Relaxed structures: RbSnCl3

Films of RbSnCl3 with (010) faces were cut to different thicknesses. Each has the bulk's composition, and bare surfaces. Indices refer to the conventional cell of the ordered crystal (Amm2). The in-plane lattice was held at the bulk's, and all atoms relaxed.

The (010) surface of RbSnCl3 (Amm2), 7.6 Å film, relaxed in PBEsol:
10
Lattice="7.9959 0 0 0 5.5067 0 0 0 20.4574" pbc="T T F"
Cl 4.681 2.753 7.173
Sn 6.958 2.753 8.229
Cl 6.933 0 8.506
Rb 3.65 0 8.747
Cl 1.88 2.753 9.923
Cl 5.878 2.753 10.535
Rb 7.648 0 11.71
Cl 2.935 0 11.951
Sn 2.96 2.753 12.228
Cl 0.683 2.753 13.284

The (010) surface of RbSnCl3 (Amm2), 11.4 Å film, relaxed in PBEsol:
15
Lattice="7.9959 0 0 0 5.5067 0 0 0 24.2637" pbc="T T F"
Cl 4.573 2.753 7.204
Sn 6.909 2.753 8.183
Cl 6.88 0 8.591
Rb 3.574 0 8.786
Cl 1.544 2.753 10.15
Cl 5.831 2.753 10.467
Cl 2.992 0 12.132
Rb 7.479 0 12.132
Sn 3.213 2.753 12.132
Cl 5.831 2.753 13.796
Cl 1.544 2.753 14.114
Rb 3.574 0 15.477
Cl 6.88 0 15.673
Sn 6.909 2.753 16.081
Cl 4.573 2.753 17.06

The (010) surface of RbSnCl3 (Amm2), 15.2 Å film, relaxed in PBEsol:
20
Lattice="7.9959 0 0 0 5.5067 0 0 0 28.07" pbc="T T F"
Cl 4.638 2.753 7.215
Sn 6.943 2.753 8.238
Cl 6.887 0 8.552
Rb 3.573 0 8.716
Cl 1.775 2.753 9.854
Cl 5.898 2.753 10.571
Rb 7.623 0 11.785
Cl 2.96 0 12
Sn 3.088 2.753 12.101
Cl 0.822 2.753 13.359
Cl 4.82 2.753 14.711
Sn 7.086 2.753 15.969
Cl 6.958 0 16.07
Rb 3.625 0 16.285
Cl 1.9 2.753 17.499
Cl 5.773 2.753 18.216
Rb 7.571 0 19.354
Cl 2.889 0 19.518
Sn 2.945 2.753 19.832
Cl 0.64 2.753 20.855

The (010) surface of RbSnCl3 (Amm2), 19.0 Å film, relaxed in PBEsol:
25
Lattice="7.9959 0 0 0 5.5067 0 0 0 31.8763" pbc="T T F"
Cl 4.592 2.753 7.262
Sn 6.924 2.753 8.252
Cl 6.864 0 8.625
Rb 3.534 0 8.725
Cl 1.686 2.753 9.841
Cl 5.912 2.753 10.595
Rb 7.544 0 11.953
Sn 3.119 2.753 12.026
Cl 2.969 0 12.077
Cl 0.97 2.753 13.519
Cl 5.135 2.753 14.232
Rb 3.827 0 15.938
Cl 7.061 0 15.938
Sn 7.131 2.753 15.938
Cl 5.135 2.753 17.644
Cl 0.97 2.753 18.357
Cl 2.969 0 19.8
Rb 7.544 0 19.924
Sn 3.119 2.753 19.851
Cl 5.912 2.753 21.281
Cl 1.686 2.753 22.035
Rb 3.534 0 23.151
Cl 6.864 0 23.251
Sn 6.924 2.753 23.625
Cl 4.592 2.753 24.615
